Relaxed structures: PbNb2O6

Biaxial strain was applied to PbNb2O6 in the (0001) plane. Positive strain is tensile. The atoms and the rest of the lattice relaxed, so that the only stress is the imposed one.

PbNb2O6 (R3), relaxed in PBE (Quantum ESPRESSO):
{"group": "R3", "cell": {"a": 10.631, "c": 11.834}, "sites": [["Nb", "9b", 0.0053, 0.3527, 0.1939], ["Nb", "9b", 0.0178, 0.6797, 0.4892], ["O", "9b", 0.0005, 0.2848, 0.677], ["O", "9b", 0.0047, 0.7167, 0.6729], ["O", "9b", 0.0275, 0.5138, 0.8143], ["O", "9b", 0.0976, 0.9016, 0.4857], ["O", "9b", 0.1787, 0.3584, 0.8706], ["O", "9b", 0.1883, 0.094, 0.8604], ["Pb", "3a", 0, 0, 0.3628], ["Pb", "3a", 0, 0, 0.6921], ["Pb", "3a", 0, 0, 0.9922]]}

PbNb2O6 (R3), relaxed in r2SCAN (VASP):
{"group": "R3", "cell": {"a": 10.566, "c": 11.65}, "sites": [["Nb", "9b", 0.0043, 0.3524, 0.1932], ["Nb", "9b", 0.0176, 0.6805, 0.4906], ["O", "9b", 0.0044, 0.7255, 0.6719], ["O", "9b", 0.032, 0.5153, 0.8079], ["O", "9b", 0.0577, 0.3907, 0.3452], ["O", "9b", 0.0959, 0.9034, 0.4824], ["O", "9b", 0.1813, 0.8181, 0.8772], ["O", "9b", 0.1872, 0.0933, 0.8646], ["Pb", "3a", 0, 0, 0.3554], ["Pb", "3a", 0, 0, 0.688], ["Pb", "3a", 0, 0, 0.9977]]}

PbNb2O6 (R3), -1% biaxial strain in the (0001) plane, relaxed in PBE (Quantum ESPRESSO):
{"group": "R3", "cell": {"a": 10.525, "c": 11.854}, "sites": [["Nb", "9b", 0.0053, 0.3527, 0.1957], ["Nb", "9b", 0.0186, 0.6803, 0.4883], ["O", "9b", 0.0034, 0.7196, 0.673], ["O", "9b", 0.0296, 0.5146, 0.8117], ["O", "9b", 0.0524, 0.3842, 0.3444], ["O", "9b", 0.0957, 0.9034, 0.4862], ["O", "9b", 0.1809, 0.3618, 0.8729], ["O", "9b", 0.1896, 0.0944, 0.863], ["Pb", "3a", 0, 0, 0.3582], ["Pb", "3a", 0, 0, 0.6821], ["Pb", "3a", 0, 0, 0.9941]]}

PbNb2O6 (R3), -0.5% biaxial strain in the (0001) plane, relaxed in PBE (Quantum ESPRESSO):
{"group": "R3", "cell": {"a": 10.578, "c": 11.843}, "sites": [["Nb", "9b", 0.0053, 0.3528, 0.1948], ["Nb", "9b", 0.0181, 0.68, 0.4888], ["O", "9b", 0.0042, 0.7182, 0.6729], ["O", "9b", 0.0287, 0.5142, 0.813], ["O", "9b", 0.0505, 0.3834, 0.344], ["O", "9b", 0.0967, 0.9024, 0.4858], ["O", "9b", 0.1797, 0.36, 0.8718], ["O", "9b", 0.1888, 0.0941, 0.8616], ["Pb", "3a", 0, 0, 0.3606], ["Pb", "3a", 0, 0, 0.688], ["Pb", "3a", 0, 0, 0.9932]]}

PbNb2O6 (R3), -0.5% biaxial strain in the (0001) plane, relaxed in r2SCAN (VASP):
{"group": "R3", "cell": {"a": 10.511, "c": 11.657}, "sites": [["Nb", "9b", 0.0044, 0.3523, 0.194], ["Nb", "9b", 0.0181, 0.6808, 0.4901], ["O", "9b", 0.0034, 0.7266, 0.6718], ["O", "9b", 0.033, 0.5157, 0.8064], ["O", "9b", 0.0596, 0.3913, 0.3456], ["O", "9b", 0.0948, 0.9044, 0.483], ["O", "9b", 0.182, 0.8168, 0.8781], ["O", "9b", 0.1879, 0.0936, 0.8661], ["Pb", "3a", 0, 0, 0.3532], ["Pb", "3a", 0, 0, 0.6822], ["Pb", "3a", 0, 0, 0.999]]}

PbNb2O6 (R3), +0.5% biaxial strain in the (0001) plane, relaxed in PBE (Quantum ESPRESSO):
{"group": "R3", "cell": {"a": 10.684, "c": 11.829}, "sites": [["Nb", "9b", 0.0053, 0.3526, 0.1931], ["Nb", "9b", 0.0176, 0.6794, 0.4897], ["O", "9b", 0.0013, 0.287, 0.6766], ["O", "9b", 0.0052, 0.715, 0.673], ["O", "9b", 0.0261, 0.5133, 0.8156], ["O", "9b", 0.0985, 0.9009, 0.4859], ["O", "9b", 0.1777, 0.3569, 0.8694], ["O", "9b", 0.188, 0.0939, 0.8592], ["Pb", "3a", 0, 0, 0.3653], ["Pb", "3a", 0, 0, 0.6954], ["Pb", "3a", 0, 0, 0.991]]}

PbNb2O6 (R3), +0.5% biaxial strain in the (0001) plane, relaxed in r2SCAN (VASP):
{"group": "R3", "cell": {"a": 10.617, "c": 11.645}, "sites": [["Nb", "9b", 0.0046, 0.3526, 0.1923], ["Nb", "9b", 0.0174, 0.6801, 0.4912], ["O", "9b", 0.0005, 0.2773, 0.6782], ["O", "9b", 0.005, 0.7244, 0.672], ["O", "9b", 0.0308, 0.5149, 0.8091], ["O", "9b", 0.0967, 0.9025, 0.4821], ["O", "9b", 0.1807, 0.3616, 0.8761], ["O", "9b", 0.1867, 0.0931, 0.8635], ["Pb", "3a", 0, 0, 0.3576], ["Pb", "3a", 0, 0, 0.6922], ["Pb", "3a", 0, 0, 0.9967]]}

PbNb2O6 (R3), +1% biaxial strain in the (0001) plane, relaxed in PBE (Quantum ESPRESSO):
{"group": "R3", "cell": {"a": 10.737, "c": 11.827}, "sites": [["Nb", "9b", 0.0054, 0.3525, 0.1924], ["Nb", "9b", 0.0174, 0.6791, 0.4902], ["O", "9b", 0.0021, 0.2893, 0.6763], ["O", "9b", 0.0056, 0.7133, 0.6731], ["O", "9b", 0.0246, 0.5127, 0.817], ["O", "9b", 0.0993, 0.9002, 0.4861], ["O", "9b", 0.1768, 0.3555, 0.8682], ["O", "9b", 0.1877, 0.0939, 0.8581], ["Pb", "3a", 0, 0, 0.3679], ["Pb", "3a", 0, 0, 0.6979], ["Pb", "3a", 0, 0, 0.9898]]}

PbNb2O6 (R3), +1% biaxial strain in the (0001) plane, relaxed in r2SCAN (VASP):
{"group": "R3", "cell": {"a": 10.67, "c": 11.642}, "sites": [["Nb", "9b", 0.0047, 0.3526, 0.1914], ["Nb", "9b", 0.0172, 0.6798, 0.4918], ["O", "9b", 0.0014, 0.2791, 0.6778], ["O", "9b", 0.0056, 0.7231, 0.6721], ["O", "9b", 0.0294, 0.5144, 0.8104], ["O", "9b", 0.0976, 0.9018, 0.482], ["O", "9b", 0.1796, 0.3599, 0.875], ["O", "9b", 0.1863, 0.093, 0.8625], ["Pb", "3a", 0, 0, 0.3599], ["Pb", "3a", 0, 0, 0.6955], ["Pb", "3a", 0, 0, 0.9955]]}

PbNb2O6 (R3), +1% biaxial strain in the (0001) plane, other dimensions held, relaxed in PBE (Quantum ESPRESSO):
{"group": "R3", "cell": {"a": 10.737, "c": 11.835}, "sites": [["Nb", "9b", 0.0054, 0.3525, 0.1925], ["Nb", "9b", 0.0174, 0.6791, 0.4901], ["O", "9b", 0.0021, 0.2894, 0.6763], ["O", "9b", 0.0056, 0.7131, 0.6731], ["O", "9b", 0.0246, 0.5127, 0.8171], ["O", "9b", 0.0993, 0.9002, 0.4862], ["O", "9b", 0.1768, 0.3555, 0.8681], ["O", "9b", 0.1877, 0.0939, 0.858], ["Pb", "3a", 0, 0, 0.3681], ["Pb", "3a", 0, 0, 0.698], ["Pb", "3a", 0, 0, 0.9896]]}

PbNb2O6 (R3), +1% biaxial strain in the (0001) plane, other dimensions held, relaxed in r2SCAN (VASP):
{"group": "R3", "cell": {"a": 10.67, "c": 11.649}, "sites": [["Nb", "9b", 0.0046, 0.3526, 0.1916], ["Nb", "9b", 0.0172, 0.6799, 0.4916], ["O", "9b", 0.0014, 0.2792, 0.6778], ["O", "9b", 0.0056, 0.723, 0.672], ["O", "9b", 0.0294, 0.5144, 0.8105], ["O", "9b", 0.0976, 0.9017, 0.482], ["O", "9b", 0.1796, 0.3599, 0.875], ["O", "9b", 0.1863, 0.093, 0.8624], ["Pb", "3a", 0, 0, 0.3601], ["Pb", "3a", 0, 0, 0.6956], ["Pb", "3a", 0, 0, 0.9953]]}
